Relaxed structures: Ta2O5

Biaxial strain was applied to Ta2O5 in the (100) plane. Positive strain is tensile. The atoms and the rest of the lattice relaxed, so that the only stress is the imposed one.

Ta2O5 (Cmmm), -2% biaxial strain in the (100) plane, relaxed in PBEsol (GPAW):
{"group": "Cmmm", "cell": {"a": 3.902, "b": 12.753, "c": 3.791}, "sites": [["O", "2a", 0, 0, 0], ["O", "4i", 0, 0.3183, 0], ["O", "4j", 0, 0.1567, 0.5], ["Ta", "4i", 0, 0.1482, 0]]}
